Relaxed structures: YVO4

In YVO4, one V atom in 6 was replaced by Ir or Bi. All runs used one cell of 36 atoms, in which the atoms and the lattice relaxed.

YVO4 (I41/amd), relaxed in r2SCAN+rVV10:
{"group": "I4_1/amd", "origin": 2, "cell": {"a": 7.103, "c": 6.275}, "sites": [["O", "16h", 0, 0.0654, 0.2013], ["V", "4b", 0, 0.25, 0.375], ["Y", "4a", 0, 0.25, 0.875]]}

Ir substituting for V in YVO4 (I41/amd), 1 in 6, relaxed in HSE06:
{"group": "I-4m2", "cell": {"a": 7.136, "c": 18.974}, "sites": [["Ir", "2a", 0, 0, 0], ["O", "8i", 0, 0.1825, 0.3916], ["O", "8i", 0, 0.1829, 0.7228], ["O", "8i", 0, 0.1834, 0.0672], ["O", "8i", 0, 0.3175, 0.1931], ["O", "8i", 0, 0.3181, 0.526], ["O", "8i", 0, 0.3184, 0.8584], ["V", "2c", 0, 0.5, 0.25], ["V", "4e", 0, 0, 0.3345], ["V", "4f", 0, 0.5, 0.5841], ["Y", "2b", 0, 0, 0.5], ["Y", "2d", 0, 0.5, 0.75], ["Y", "4e", 0, 0, 0.1705], ["Y", "4f", 0, 0.5, 0.084]]}

Ir substituting for V in YVO4 (I41/amd), 1 in 6, relaxed in PBEsol:
{"group": "I-4m2", "cell": {"a": 7.117, "c": 18.911}, "sites": [["Ir", "2d", 0, 0.5, 0.75], ["O", "8i", 0, 0.1833, 0.6076], ["O", "8i", 0, 0.1834, 0.2753], ["O", "8i", 0, 0.1839, 0.9423], ["O", "8i", 0, 0.3154, 0.4732], ["O", "8i", 0, 0.3158, 0.1424], ["O", "8i", 0, 0.3165, 0.8183], ["V", "2a", 0, 0, 0], ["V", "4e", 0, 0, 0.3342], ["V", "4f", 0, 0.5, 0.0847], ["Y", "2b", 0, 0, 0.5], ["Y", "2c", 0, 0.5, 0.25], ["Y", "4e", 0, 0, 0.1664], ["Y", "4f", 0, 0.5, 0.5791]]}

Ir substituting for V in YVO4 (I41/amd), 1 in 6, relaxed in r2SCAN:
{"group": "I-4m2", "cell": {"a": 7.138, "c": 19.046}, "sites": [["Ir", "2a", 0, 0, 0], ["O", "8i", 0, 0.1836, 0.3919], ["O", "8i", 0, 0.1837, 0.0676], ["O", "8i", 0, 0.184, 0.723], ["O", "8i", 0, 0.3165, 0.1928], ["O", "8i", 0, 0.3171, 0.5257], ["O", "8i", 0, 0.3173, 0.8581], ["V", "2c", 0, 0.5, 0.25], ["V", "4e", 0, 0, 0.3346], ["V", "4f", 0, 0.5, 0.5841], ["Y", "2b", 0, 0, 0.5], ["Y", "2d", 0, 0.5, 0.75], ["Y", "4e", 0, 0, 0.1707], ["Y", "4f", 0, 0.5, 0.0838]]}

Ir substituting for V in YVO4 (I41/amd), 1 in 6, relaxed in r2SCAN+rVV10:
{"group": "I-4m2", "cell": {"a": 7.112, "c": 19.018}, "sites": [["Ir", "2d", 0, 0.5, 0.75], ["O", "8i", 0, 0.1833, 0.6081], ["O", "8i", 0, 0.1834, 0.2756], ["O", "8i", 0, 0.1839, 0.9428], ["O", "8i", 0, 0.3155, 0.473], ["O", "8i", 0, 0.3159, 0.142], ["O", "8i", 0, 0.3159, 0.8177], ["V", "2a", 0, 0, 0], ["V", "4e", 0, 0, 0.3341], ["V", "4f", 0, 0.5, 0.0846], ["Y", "2b", 0, 0, 0.5], ["Y", "2c", 0, 0.5, 0.25], ["Y", "4e", 0, 0, 0.1662], ["Y", "4f", 0, 0.5, 0.5793]]}

Bi substituting for V in YVO4 (I41/amd), 1 in 6, relaxed in HSE06:
{"group": "I-4m2", "cell": {"a": 7.163, "c": 19.137}, "sites": [["Bi", "2a", 0, 0, 0], ["O", "8i", 0, 0.1813, 0.3916], ["O", "8i", 0, 0.1828, 0.7223], ["O", "8i", 0, 0.1935, 0.0714], ["O", "8i", 0, 0.317, 0.1944], ["O", "8i", 0, 0.3182, 0.5265], ["O", "8i", 0, 0.3182, 0.8589], ["V", "2c", 0, 0.5, 0.25], ["V", "4e", 0, 0, 0.3349], ["V", "4f", 0, 0.5, 0.5841], ["Y", "2b", 0, 0, 0.5], ["Y", "2d", 0, 0.5, 0.75], ["Y", "4e", 0, 0, 0.1726], ["Y", "4f", 0, 0.5, 0.0864]]}

Bi substituting for V in YVO4 (I41/amd), 1 in 6, relaxed in PBEsol:
{"group": "I-4m2", "cell": {"a": 7.149, "c": 19.073}, "sites": [["Bi", "2d", 0, 0.5, 0.75], ["O", "8i", 0, 0.1831, 0.2759], ["O", "8i", 0, 0.1832, 0.608], ["O", "8i", 0, 0.1844, 0.9438], ["O", "8i", 0, 0.306, 0.8232], ["O", "8i", 0, 0.3155, 0.4725], ["O", "8i", 0, 0.3171, 0.1425], ["V", "2a", 0, 0, 0], ["V", "4e", 0, 0, 0.3343], ["V", "4f", 0, 0.5, 0.0852], ["Y", "2b", 0, 0, 0.5], ["Y", "2c", 0, 0.5, 0.25], ["Y", "4e", 0, 0, 0.1642], ["Y", "4f", 0, 0.5, 0.5769]]}

Bi substituting for V in YVO4 (I41/amd), 1 in 6, relaxed in r2SCAN:
{"group": "I-4m2", "cell": {"a": 7.168, "c": 19.206}, "sites": [["Bi", "2a", 0, 0, 0], ["O", "8i", 0, 0.1824, 0.3919], ["O", "8i", 0, 0.1839, 0.7224], ["O", "8i", 0, 0.1939, 0.0721], ["O", "8i", 0, 0.316, 0.1942], ["O", "8i", 0, 0.3172, 0.8586], ["O", "8i", 0, 0.3173, 0.5262], ["V", "2c", 0, 0.5, 0.25], ["V", "4e", 0, 0, 0.3349], ["V", "4f", 0, 0.5, 0.5842], ["Y", "2b", 0, 0, 0.5], ["Y", "2d", 0, 0.5, 0.75], ["Y", "4e", 0, 0, 0.1727], ["Y", "4f", 0, 0.5, 0.0862]]}

Bi substituting for V in YVO4 (I41/amd), 1 in 6, relaxed in r2SCAN+rVV10:
{"group": "I-4m2", "cell": {"a": 7.143, "c": 19.177}, "sites": [["Bi", "2a", 0, 0, 0], ["O", "8i", 0, 0.1828, 0.392], ["O", "8i", 0, 0.1845, 0.7224], ["O", "8i", 0, 0.1941, 0.0722], ["O", "8i", 0, 0.3155, 0.1942], ["O", "8i", 0, 0.3167, 0.8585], ["O", "8i", 0, 0.3169, 0.5261], ["V", "2c", 0, 0.5, 0.25], ["V", "4e", 0, 0, 0.335], ["V", "4f", 0, 0.5, 0.5842], ["Y", "2b", 0, 0, 0.5], ["Y", "2d", 0, 0.5, 0.75], ["Y", "4e", 0, 0, 0.1728], ["Y", "4f", 0, 0.5, 0.0861]]}
